Relaxed structures: Ba3GaO5

In Ba3GaO5, a fraction x of the Ga atoms was replaced by In. Every composition used one cell of 18 atoms with 2 of these sites, and the atoms and the lattice relaxed.

Ba3GaO5 (I4/mcm), relaxed in SCAN+rVV10 (VASP):
{"group": "I4/mcm", "cell": {"a": 7.181, "c": 11.806}, "sites": [["Ba", "4a", 0, 0, 0.25], ["Ba", "8h", 0.1728, 0.3272, 0.5], ["Ga", "4b", 0, 0.5, 0.25], ["O", "4c", 0, 0, 0], ["O", "16l", 0.1413, 0.3587, 0.1512]]}

Ba6InGaO10 (I-42m), relaxed in PBEsol (our DFT code):
{"group": "I-42m", "cell": {"a": 7.149, "c": 12.105}, "sites": [["Ba", "4c", 0, 0.5, 0], ["Ba", "8i", 0.1715, 0.1715, 0.2502], ["Ga", "2a", 0, 0, 0], ["In", "2b", 0, 0, 0.5], ["O", "4d", 0, 0.5, 0.25], ["O", "8i", 0.1421, 0.1421, 0.9016], ["O", "8i", 0.1539, 0.1539, 0.6074]]}

Ba6InGaO10 (I-42m), relaxed in SCAN+rVV10 (VASP):
{"group": "I-42m", "cell": {"a": 7.196, "c": 12.132}, "sites": [["Ba", "4c", 0, 0.5, 0], ["Ba", "8i", 0.1716, 0.1716, 0.25], ["Ga", "2a", 0, 0, 0], ["In", "2b", 0, 0, 0.5], ["O", "4d", 0, 0.5, 0.25], ["O", "8i", 0.1413, 0.1413, 0.9023], ["O", "8i", 0.1532, 0.1532, 0.6067]]}

Ba6InGaO10 (I-42m), relaxed in HSE06 (our DFT code):
{"group": "I-42m", "cell": {"a": 7.234, "c": 12.175}, "sites": [["Ba", "4c", 0, 0.5, 0], ["Ba", "8i", 0.1728, 0.1728, 0.2492], ["Ga", "2a", 0, 0, 0], ["In", "2b", 0, 0, 0.5], ["O", "4d", 0, 0.5, 0.25], ["O", "8i", 0.139, 0.139, 0.9017], ["O", "8i", 0.1515, 0.1515, 0.6067]]}

Ba3InO5 (I4/mcm), unstable to distortion according to a learned potential, relaxed in PBEsol (our DFT code):
{"group": "I4/mcm", "cell": {"a": 7.162, "c": 12.401}, "sites": [["Ba", "4a", 0, 0, 0.25], ["Ba", "8h", 0.1707, 0.3293, 0.5], ["In", "4b", 0, 0.5, 0.25], ["O", "4c", 0, 0, 0], ["O", "16l", 0.1544, 0.3456, 0.144]]}

Ba3InO5 (I4/mcm), unstable to distortion according to a learned potential, relaxed in HSE06 (our DFT code):
{"group": "I4/mcm", "cell": {"a": 7.253, "c": 12.451}, "sites": [["Ba", "4a", 0, 0, 0.25], ["Ba", "8h", 0.1723, 0.3277, 0.5], ["In", "4b", 0, 0.5, 0.25], ["O", "4c", 0, 0, 0], ["O", "16l", 0.1515, 0.3485, 0.1442]]}
